Relaxed structures: Ga2AlN3

The amount of C in Ga2AlN3 was varied, by putting it in place of one N atom (site 1 of 6) in cells of 36 and 12 atoms. In each cell the atoms and the lattice relaxed.

C substituting for N (site 1 of 6) in Ga2AlN3 (P3m1), 5.56% C, spin-polarized, relaxed in PBEsol (VASP):
{"group": "P31m", "cell": {"a": 5.472, "c": 15.474}, "sites": [["Al", "1a", 0, 0, 0.1592], ["Al", "2b", "1/3", "2/3", 0.1623], ["Al", "3c", 0, 0.3349, 0.0005], ["C", "1a", 0, 0, 0.2857], ["Ga", "1a", 0, 0, 0.4988], ["Ga", "1a", 0, 0, 0.8371], ["Ga", "2b", "1/3", "2/3", 0.5009], ["Ga", "2b", "1/3", "2/3", 0.8362], ["Ga", "3c", 0, 0.3325, 0.6683], ["Ga", "3c", 0, 0.3331, 0.3318], ["N", "1a", 0, 0, 0.6255], ["N", "1a", 0, 0, 0.9638], ["N", "2b", "1/3", "2/3", 0.2868], ["N", "2b", "1/3", "2/3", 0.6269], ["N", "2b", "1/3", "2/3", 0.9625], ["N", "3c", 0, 0.3327, 0.7944], ["N", "3c", 0, 0.3361, 0.4584], ["N", "3c", 0, 0.3367, 0.1228]]}

C substituting for N (site 1 of 6) in Ga2AlN3 (P3m1), 16.7% C, spin-polarized, relaxed in PBEsol (VASP):
12
Lattice="1.5763 -2.7302 0 -3.1526 0 0 0 0 -15.7262" pbc="T T T"
N 0 -1.82 -13.875
Al 0 0 -13.268
C 0 0 -11.255
Ga 0 -1.82 -10.398
N 0 -1.82 -8.451
Ga 0 0 -7.792
N 0 0 -5.846
Ga 0 -1.82 -5.187
N 0 -1.82 -3.242
Ga 0 0 -2.58
N 0 0 -0.63
Al 0 -1.82 -0.038
